Ca4Ir4RuAu3 (P2/m)

Ca4Ir4RuAu3 was derived from CaIrNi (Imma) by replacing Ni by Au, then replacing 25% of the Au by Ru in an ordered pattern.

The geometry is from r2SCAN (our DFT code, 500 eV cutoff) under symmetry constraints. Single-point runs followed with LDA (VASP). Values from PBEsol (our DFT code) and the machine-learned potential PET-OMat-S follow a separate relaxation.

Computing times, on virtual CPUs of a shared AMD EPYC server
Method | k-points | One run
r2SCAN (our DFT code) | 6×6×4 | 3.5 min on 1 CPU
PBEsol (our DFT code) | 6×6×4 | 1.9 min on 1 CPU
LDA (VASP) | 6×6×4 | not given
PET-OMat-S | n/a | under 1 s on 1 CPU
One run is the wall time to compute the 12-atom cell from scratch, at fixed geometry with those k-points, plus any analysis of its bands, orbitals and charges, which differs between methods.

The density of states is a broadened average over interpolated bands, and can be 20% or more from the value at the Fermi level itself.

Property | r2SCAN | PBEsol | PET-OMat-S | LDA
Formation energy (eV/atom) | −0.469 | −0.394 | −0.415 | n/a
Volume per atom (Å³) | 18.84 | 18.46 | 19.22 | n/a
Bulk modulus (GPa) | 137 | 143 | 118 | n/a
Density of states within 0.4 eV of E_F (states/eV per atom) | 0.63 | 0.69 | n/a | 0.71
Shear modulus (GPa) | 53 | 57 | 46 | n/a
Debye temperature from elasticity (K) | 264 | 273 | 248 | n/a

It has no band gap in r2SCAN.

At 0 K, PBEsol finds no imaginary vibration at the zone centre. Its r2SCAN energy of mixing from CaIrAu and CaIrRu in the Imma structure is −25 meV/atom.

The crystal is monoclinic (P2/m). Its primitive cell in POSCAR format:
Ca4Ir4RuAu3
1.0
0 5.3813 0
5.508 0 -0.0557
0.0778 0 -7.6299
Ca Ru Au Ir
4 1 3 4
Direct
0.25 0.5013 0.869
0.75 0.994 0.3702
0.25 0.9987 0.631
0.75 0.506 0.1298
0.75 0.25 0.75
0.25 0.75 0.25
0.25 0.25 0.25
0.75 0.75 0.75
0.4955 0.0228 0.9897
0.0045 0.4772 0.5103
0.0045 0.0228 0.9897
0.4955 0.4772 0.5103